Monoclinic KNiS2 from first principles

This crystal was modelled from KFeS2 (C2/c) by replacing Fe by Ni.

VASP relaxed the cell in PBE, with PBE PAW potentials (S, K_sv, Ni), a 500 eV cutoff, Gaussian smearing of 0.1 eV. That geometry also served for SCAN (VASP). A copy was also relaxed with the machine-learned potential PET-OMat-S.

Computing times, on virtual CPUs of a shared server
Method | k-points | One run
PBE (VASP) | 6×6×7 | 1.7 min on 4 CPUs
SCAN (VASP) | 6×6×7 | 4.1 min on 8 CPUs
PET-OMat-S | n/a | under 1 s on 1 CPU
One run is the wall time to compute the 8-atom cell from scratch, at fixed geometry with those k-points, plus any analysis of its bands, orbitals and charges, which differs between methods.

The density of states is a broadened average over interpolated bands, and can be 20% or more from the value at the Fermi level itself. The properties listed below are for a state with no moment on Ni. The formation energy's elemental references include the S8 molecule.

data_KNiS2
_symmetry_space_group_name_H-M 'C2/c'
_symmetry_Int_Tables_number 15
_cell_length_a 6.88
_cell_length_b 10.803
_cell_length_c 5.527
_cell_angle_alpha 90
_cell_angle_beta 112.71
_cell_angle_gamma 90
loop_
_atom_site_label
_atom_site_fract_x
_atom_site_fract_y
_atom_site_fract_z
S1 0.1846 0.1112 0.5873
K1 0 0.6363 0.25
Ni1 0 0.0004 0.25

At 0 K, PET-OMat-S finds almost no stiffness against one strain.

Formation energy (eV/atom): PBE gives −0.605, PET-OMat-S gives −0.618
Volume per atom (Å³): PBE gives 23.69, PET-OMat-S gives 23.49
Density of states at E_F (states/eV per atom): PBE gives 0.62, SCAN gives 0.52

It has no band gap in PBE, and the states at the Fermi level are mainly Ni d and S p.